Relaxed structures: GaAl2N3

Biaxial strain was applied to GaAl2N3 in the (0001) plane. Positive strain is tensile. Indices refer to the conventional cell of the ordered crystal (P3m1). On the cubic axes of the simpler crystal in which Al and Ga aren't told apart, (0001) is of the type {111}. The atoms and the rest of the lattice relaxed, so that the only stress is the imposed one.

GaAl2N3 (P3m1), +1% biaxial strain in the (0001) plane, relaxed in PBE (VASP):
{"group": "P3m1", "cell": {"a": 3.178, "c": 7.682}, "sites": [["Al", "1b", "1/3", "2/3", 0.9981], ["Al", "1c", "2/3", "1/3", 0.6701], ["Ga", "1a", 0, 0, 0.3337], ["N", "1a", 0, 0, 0.0758], ["N", "1b", "1/3", "2/3", 0.7494], ["N", "1c", "2/3", "1/3", 0.423]]}

GaAl2N3 (P3m1), +2% biaxial strain in the (0001) plane, relaxed in PBE (VASP):
{"group": "P3m1", "cell": {"a": 3.21, "c": 7.654}, "sites": [["Al", "1b", "1/3", "2/3", 0.9985], ["Al", "1c", "2/3", "1/3", 0.6706], ["Ga", "1a", 0, 0, 0.3344], ["N", "1a", 0, 0, 0.0753], ["N", "1b", "1/3", "2/3", 0.7488], ["N", "1c", "2/3", "1/3", 0.4224]]}

GaAl2N3 (P3m1), +3% biaxial strain in the (0001) plane, relaxed in PBE (VASP):
{"group": "P3m1", "cell": {"a": 3.241, "c": 7.628}, "sites": [["Al", "1b", "1/3", "2/3", 0.999], ["Al", "1c", "2/3", "1/3", 0.671], ["Ga", "1a", 0, 0, 0.335], ["N", "1a", 0, 0, 0.0749], ["N", "1b", "1/3", "2/3", 0.7483], ["N", "1c", "2/3", "1/3", 0.4218]]}

GaAl2N3 (P3m1), +3% biaxial strain in the (0001) plane, other dimensions held, relaxed in PBE (VASP):
{"group": "P3m1", "cell": {"a": 3.241, "c": 7.71}, "sites": [["Al", "1b", "1/3", "2/3", 0.9985], ["Al", "1c", "2/3", "1/3", 0.6705], ["Ga", "1a", 0, 0, 0.3345], ["N", "1a", 0, 0, 0.0753], ["N", "1b", "1/3", "2/3", 0.7489], ["N", "1c", "2/3", "1/3", 0.4224]]}
